Relaxed structures: Rb2CaMgF6

In Rb2CaMgF6, every Rb atom was replaced by K or Cs. Each began in the structure of Rb2CaMgF6, and the atoms and the lattice relaxed within its symmetry.

Rb2CaMgF6 (Fm-3m), relaxed in r2SCAN (our DFT code):
{"group": "Fm-3m", "cell": {"a": 8.481}, "sites": [["Ca", "4a", 0, 0, 0], ["F", "24e", 0, 0, 0.264], ["Mg", "4b", 0, 0, 0.5], ["Rb", "8c", 0.25, 0.25, 0.25]]}

Rb2CaMgF6 (Fm-3m), relaxed in r2SCAN+D3(BJ) (our DFT code):
{"group": "Fm-3m", "cell": {"a": 8.445}, "sites": [["Ca", "4a", 0, 0, 0], ["F", "24e", 0, 0, 0.264], ["Mg", "4b", 0, 0, 0.5], ["Rb", "8c", 0.25, 0.25, 0.25]]}

Rb2CaMgF6 (Fm-3m), relaxed in LDA (CP2K):
{"group": "Fm-3m", "cell": {"a": 8.357}, "sites": [["Ca", "4a", 0, 0, 0], ["F", "24e", 0, 0, 0.263], ["Mg", "4b", 0, 0, 0.5], ["Rb", "8c", 0.25, 0.25, 0.25]]}

K2CaMgF6 (Fm-3m), relaxed in LDA (CP2K):
{"group": "Fm-3m", "cell": {"a": 8.262}, "sites": [["Ca", "4a", 0, 0, 0], ["F", "24e", 0, 0, 0.2629], ["K", "8c", 0.25, 0.25, 0.25], ["Mg", "4b", 0, 0, 0.5]]}

Cs2CaMgF6 (Fm-3m), relaxed in PBEsol (our DFT code):
{"group": "Fm-3m", "cell": {"a": 8.642}, "sites": [["Ca", "4a", 0, 0, 0], ["Cs", "8c", 0.25, 0.25, 0.25], ["F", "24e", 0, 0, 0.2634], ["Mg", "4b", 0, 0, 0.5]]}

Cs2CaMgF6 (Fm-3m), relaxed in r2SCAN+D3(BJ) (our DFT code):
{"group": "Fm-3m", "cell": {"a": 8.641}, "sites": [["Ca", "4a", 0, 0, 0], ["Cs", "8c", 0.25, 0.25, 0.25], ["F", "24e", 0, 0, 0.2644], ["Mg", "4b", 0, 0, 0.5]]}

Cs2CaMgF6 (Fm-3m), relaxed in LDA (CP2K):
{"group": "Fm-3m", "cell": {"a": 8.533}, "sites": [["Ca", "4a", 0, 0, 0], ["Cs", "8c", 0.25, 0.25, 0.25], ["F", "24e", 0, 0, 0.2632], ["Mg", "4b", 0, 0, 0.5]]}

K2CaMgF6 (Fm-3m), held on the lattice of Rb2CaMgF6, relaxed in r2SCAN (our DFT code):
{"group": "Fm-3m", "cell": {"a": 8.481}, "sites": [["Ca", "4a", 0, 0, 0], ["F", "24e", 0, 0, 0.2638], ["K", "8c", 0.25, 0.25, 0.25], ["Mg", "4b", 0, 0, 0.5]]}

K2CaMgF6 (Fm-3m), held on the lattice of Rb2CaMgF6, relaxed in PBEsol (our DFT code):
{"group": "Fm-3m", "cell": {"a": 8.472}, "sites": [["Ca", "4a", 0, 0, 0], ["F", "24e", 0, 0, 0.263], ["K", "8c", 0.25, 0.25, 0.25], ["Mg", "4b", 0, 0, 0.5]]}

K2CaMgF6 (Fm-3m), held on the lattice of Rb2CaMgF6, relaxed in LDA (CP2K):
{"group": "Fm-3m", "cell": {"a": 8.358}, "sites": [["Ca", "4a", 0, 0, 0], ["F", "24e", 0, 0, 0.2629], ["K", "8c", 0.25, 0.25, 0.25], ["Mg", "4b", 0, 0, 0.5]]}
